Relaxed structures: MgZnSi2N4

In MgZnSi2N4, one N atom in 16 (site 2 of 4) was replaced by O or S. All runs used one cell of 32 atoms, in which the atoms and the lattice relaxed.

O substituting for N (site 2 of 4) in MgZnSi2N4 (P21), 1 in 16, relaxed in PBE:
32
Lattice="5.308 5.0866 0.0322 -5.2942 5.0721 -0.0174 0.0232 -5.0699 6.4595" pbc="T T T"
N 0.266 3.321 0.635
N 0.256 8.409 0.646
Si 0.407 5.054 0.747
Si 0.363 0.004 0.834
Mg -3.107 2.568 0.811
Mg 2.22 2.578 0.843
N -3.235 5.515 0.983
N 2.067 5.532 1.03
O -0.696 5.52 2.004
N -0.583 0.491 2.253
Si -2.319 5.052 2.395
Zn -0.411 2.57 2.467
Si 3.022 5.093 2.463
Zn -0.383 7.725 2.518
N -2.34 3.321 2.612
N 2.964 3.343 2.639
N 2.411 0.801 3.829
N -2.905 0.798 3.855
Zn 0.469 0.046 4.019
Si -2.986 2.546 4.045
Si 2.323 2.55 4.053
Zn 0.508 5.109 4.136
N 0.624 3.026 4.249
N 0.624 -2.014 4.272
N -2.054 -2.089 5.456
N -2.039 2.988 5.468
Mg -2.159 0.041 5.642
Mg 3.14 0.047 5.639
Si -0.359 -2.532 5.658
Si -0.344 2.552 5.658
N -0.208 0.797 5.812
N -0.252 -4.268 5.884

S substituting for N (site 2 of 4) in MgZnSi2N4 (P21), 1 in 16, relaxed in PBE:
32
Lattice="5.4098 5.1383 -0.0089 -5.4074 5.1357 0.0097 -0.0125 -5.1364 6.4731" pbc="T T T"
N 0.304 3.337 0.611
Si 0.531 5.063 0.61
N 0.264 8.512 0.58
Si 0.341 -0.004 0.821
Mg -3.179 2.579 0.792
Mg 2.278 2.592 0.819
N 2.162 5.566 0.922
N -3.368 5.61 0.963
N -0.66 0.532 2.205
S -0.595 5.718 2.35
Zn -0.49 2.621 2.443
Si 3.062 5.159 2.406
Zn 5.01 2.923 2.489
Si -2.753 5.038 2.489
N -2.487 3.321 2.631
N 2.99 3.407 2.625
N -2.991 0.784 3.856
N 2.375 0.848 3.901
Zn 0.439 0.005 3.968
Si -3.099 2.529 4.075
Si 2.347 2.6 4.052
N 0.628 3.057 4.242
N 0.624 -2.113 4.312
Zn 0.605 5.089 4.26
N -2.091 -2.097 5.485
N -2.09 2.984 5.46
Mg 3.207 -0.003 5.603
Si -0.38 2.558 5.627
Si -0.393 -2.596 5.668
Mg -2.206 0.038 5.676
N -0.244 0.784 5.777
N -0.305 -4.349 5.863
